Relaxed structures: MgY2NiAg

Biaxial strain was applied to MgY2NiAg in the (100) plane. Positive strain is tensile. Indices refer to the conventional cell of the ordered crystal (Cmmm). The atoms and the rest of the lattice relaxed, so that the only stress is the imposed one.

MgY2NiAg (Cmmm), +1.5% biaxial strain in the (100) plane, relaxed in PBEsol (GPAW):
{"group": "Cmmm", "cell": {"a": 10.552, "b": 11.311, "c": 3.663}, "sites": [["Ag", "4i", 0, 0.3716, 0], ["Mg", "4e", 0.25, 0.25, 0], ["Ni", "4g", 0.1197, 0, 0], ["Y", "4h", 0.1903, 0.5, 0.5], ["Y", "4j", 0, 0.1534, 0.5]]}

MgY2NiAg (Cmmm), +3% biaxial strain in the (100) plane, relaxed in PBEsol (GPAW):
{"group": "Cmmm", "cell": {"a": 10.42, "b": 11.478, "c": 3.717}, "sites": [["Ag", "4i", 0, 0.3713, 0], ["Mg", "4e", 0.25, 0.25, 0], ["Ni", "4g", 0.1196, 0, 0], ["Y", "4h", 0.1894, 0.5, 0.5], ["Y", "4j", 0, 0.1526, 0.5]]}

MgY2NiAg (Cmmm), +4.5% biaxial strain in the (100) plane, relaxed in PBEsol (GPAW):
{"group": "Cmmm", "cell": {"a": 10.272, "b": 11.645, "c": 3.771}, "sites": [["Ag", "4i", 0, 0.3711, 0], ["Mg", "4e", 0.25, 0.25, 0], ["Ni", "4g", 0.1196, 0, 0], ["Y", "4h", 0.1881, 0.5, 0.5], ["Y", "4j", 0, 0.1515, 0.5]]}

MgY2NiAg (Cmmm), +4.5% biaxial strain in the (100) plane, other dimensions held, relaxed in PBEsol (GPAW):
{"group": "Cmmm", "cell": {"a": 10.677, "b": 11.645, "c": 3.771}, "sites": [["Ag", "4i", 0, 0.3724, 0], ["Mg", "4e", 0.25, 0.25, 0], ["Ni", "4g", 0.1182, 0, 0], ["Y", "4h", 0.1913, 0.5, 0.5], ["Y", "4j", 0, 0.1508, 0.5]]}
